Relaxed structures: PtNiGe2

Films of PtNiGe2 with (010) faces were cut to different thicknesses. Each has the bulk's composition, and bare surfaces. Indices refer to the conventional cell of the ordered crystal (Pmc21). The in-plane lattice was held at the bulk's, and all atoms relaxed.

The (010) surface of PtNiGe2 (Pmc21), 6.0 Å film, relaxed in PBEsol (VASP):
8
Lattice="5.5331 0 0 0 3.5466 0 0 0 18.1637" pbc="T T F"
Pt 2.929 0 6.828
Ge 4.536 1.773 7.126
Ge 0.94 0 8.182
Ni 2.663 1.773 8.79
Ni 5.429 1.773 9.374
Ge 3.706 0 9.982
Ge 1.769 1.773 11.038
Pt 0.162 0 11.336

The (010) surface of PtNiGe2 (Pmc21), 11.9 Å film, relaxed in PBEsol (VASP):
16
Lattice="5.5331 0 0 0 3.5466 0 0 0 24.1376" pbc="T T F"
Pt 2.962 0 6.823
Ge 4.583 1.773 7.104
Ge 0.976 0 8.179
Ni 2.702 1.773 8.78
Ni 5.455 1.773 9.405
Ge 3.792 0 9.909
Ge 1.705 1.773 10.953
Pt 5.489 0 11.685
Pt 2.723 0 12.452
Ge 4.472 1.773 13.185
Ge 1.026 0 14.229
Ni 2.689 1.773 14.733
Ni 5.469 1.773 15.358
Ge 3.742 0 15.959
Ge 1.817 1.773 17.034
Pt 0.195 0 17.315

The (010) surface of PtNiGe2 (Pmc21), 17.9 Å film, relaxed in PBEsol (VASP):
24
Lattice="5.5331 0 0 0 3.5466 0 0 0 30.1115" pbc="T T F"
Pt 2.982 0 6.828
Ge 4.609 1.773 7.1
Ge 0.993 0 8.179
Ni 2.718 1.773 8.784
Ni 5.479 1.773 9.409
Ge 3.812 0 9.896
Ge 1.729 1.773 10.959
Pt 5.499 0 11.677
Pt 2.732 0 12.469
Ge 4.479 1.773 13.171
Ge 1.009 0 14.208
Ni 2.692 1.773 14.731
Ni 5.459 1.773 15.38
Ge 3.775 0 15.904
Ge 1.712 1.773 16.941
Pt 5.498 0 17.643
Pt 2.733 0 18.434
Ge 4.495 1.773 19.153
Ge 1.045 0 20.215
Ni 2.712 1.773 20.702
Ni 5.484 1.773 21.327
Ge 3.759 0 21.932
Ge 1.842 1.773 23.012
Pt 0.215 0 23.283
